Crystal record: MgSc2HfN4 (P2/m)

The starting structure is a calculated one from the Alexandria database (agm004841194).

VASP relaxed the cell in r2SCAN, with PBE PAW potentials (N, Mg, Sc_sv, Hf_pv), a 520 eV cutoff, Gaussian smearing of 0.1 eV. That geometry also served for the hybrid HSE06 (VASP). A copy was also relaxed with PBEsol (VASP).

Computing times, on virtual CPUs of a shared Intel Xeon server
Method | k-points | One run
r2SCAN (VASP) | 7×12×7 | 4 min on 2 CPUs
PBEsol (VASP) | 7×12×7 | 3.3 min on 1 CPU
LAK (VASP) | 7×12×7 | 5.9 min on 2 CPUs
sX-LDA (VASP) | 3×5×3 | 7.7 min on 8 CPUs
HSE06 (VASP) | 3×5×3 | 5 min on 8 CPUs
RPA@r2SCAN (VASP) | n/a | 95 min on 16 CPUs
One run is the wall time to compute the 8-atom cell from scratch, at fixed geometry with those k-points, plus any analysis of its bands, orbitals and charges, which differs between methods. Semilocal runs correct the energies, forces and stresses of sX-LDA (VASP) and HSE06 (VASP) for a coarse k-mesh, and a single run's time leaves them out. The RPA's time for a cell covers about twenty starts of its program, on the primitive cell and several k-meshes, which count as one run.

Optical values are for the mean permittivity over polarisations, from direct transitions, broadened by 0.1 eV or more, and lack excitons, local fields and phonons. They have a k-mesh of their own (12×18×12), which can leave them a few per cent off. The onset of absorption is not the band gap. In tests on known crystals, it was typically 23% too low in PBEsol and 8% too low in r2SCAN. The HSE06 k-mesh is coarse, which can put its gap about 0.05 eV off.

data_MgSc2HfN4
_symmetry_space_group_name_H-M 'P2/m'
_symmetry_Int_Tables_number 10
_cell_length_a 5.463
_cell_length_b 3.181
_cell_length_c 5.479
_cell_angle_alpha 90
_cell_angle_beta 109.06
_cell_angle_gamma 90
loop_
_atom_site_label
_atom_site_fract_x
_atom_site_fract_y
_atom_site_fract_z
N1 0.743 0 0.2446
N2 0.2579 0.5 0.2505
Mg1 0 0 0
Sc1 0 0.5 0.5
Sc2 0.5 0 0.5
Hf1 0.5 0.5 0

At 0 K, the machine-learned potential PET-MAD-S 1.6 finds no imaginary vibration in a supercell of 64 atoms. The RPA's numerical error is about 5 meV per atom in a crystal with a clear gap and 15 in one without, or at times three times that, so it doesn't resolve smaller differences. In RPA@r2SCAN (VASP), at the r2SCAN geometry, this crystal's formation energy from the elements is −1.819 eV/atom.

Property | Method and value
Band gap (eV) | r2SCAN gives 0.17, HSE06 gives 0.75, PBEsol gives 0.00
Formation energy (eV/atom) | r2SCAN gives −1.964, PBEsol gives −1.838
Volume per atom (Å³) | r2SCAN gives 11.25, PBEsol gives 11.07
Onset of strong absorption (10 per μm), in eV | r2SCAN gives 1.79
Reflectance at 589 nm (%) | r2SCAN gives 30.1, PBEsol gives 31.6
Refractive index at 589 nm | r2SCAN gives 3.25, PBEsol gives 3.22

The r2SCAN gap is so narrow that the bands may be crossed or inverted.